Tetragonal Ca2Co3Sb4 from first principles

The starting structure is that of Ca2Pd3Sb4 (I4/mmm), with Pd replaced by Co.

VASP relaxed the atoms and the lattice in PBE, with PBE PAW potentials (Ca_pv, Co, Sb), a 520 eV cutoff, Gaussian smearing of 0.1 eV and 6×6×6 k-points along the computed cell's own vectors. The spins are collinear and spin–orbit coupling is left out, so no moment has an orbital part. An atom's moment is the part within a sphere round it, so the atoms' moments needn't add up to the cell's. In a test, such moments on V to Ni lay typically 0.2 to 0.4 μB from measured ordered moments. In a test, a search of spin orders like the one below ended with antiparallel spins for three in four known antiferromagnets, and with parallel ones for seven in eight ferromagnets.

Computing times, on virtual CPUs of a shared Intel Xeon server
Method | k-points | Work | Runs | Total CPU time
PBE (VASP) | 6×6×6 | 1 cell of 18 atoms, relaxed | 4 | 5 h
A total includes any relaxation, mostly from another method's geometry, and further runs for band edges, spin states, other properties or references, whose cells and meshes can differ.

The PBE formation energy is against the pure elements, each relaxed by the same method, and has no fitted corrections. In a test on known compounds, such values lay typically 0.05 eV per atom from measured enthalpies, and over 0.18 in one case of ten. It doesn't show whether the crystal is stable against other compounds.

The crystal is tetragonal, I4/mmm (No. 139), with a = 4.361 Å, c = 40.597 Å. These and the sites are of the conventional cell, and the computed one has 18 atoms.

Element | Site | Position | Spin moment in PBE (μB)
Ca | 4e | 0, 0, 0.1893 | 0.00
Ca | 4e | 0, 0, 0.0581 | −0.03
Co | 4e | 0, 0, 0.3437 | −0.04
Co | 4d | 0, 1/2, 1/4 | 0.69
Co | 4c | 0, 1/2, 0 | 0.96
Sb | 8g | 0, 1/2, 0.1235 | 0.01
Sb | 4e | 0, 0, 0.2824 | −0.01
Sb | 4e | 0, 0, 0.4637 | −0.01

Property | Method and value
Net spin moment of the 18-atom cell | PBE gives 3.02 μB
Formation energy | PBE gives −0.361 eV/atom
Volume | PBE gives 21.45 Å³ per atom

In PBE the state given has parallel spins, and no gap or one of under 0.1 eV. Its spins started with sizes of 2.5 μB on Co. The crystal was first relaxed from a start with parallel spins, and two other patterns of signs were then tried at that geometry. The first state is the one given. The nearest other had antiparallel spins that don't cancel, with a net moment of 0.37 μB for this cell, and lay 2 meV per atom of Co above it. So small a difference leaves the true order open. The relaxation kept the symmetry of the atoms and their starting spins. Any distortions of under 0.02 Å were then averaged out.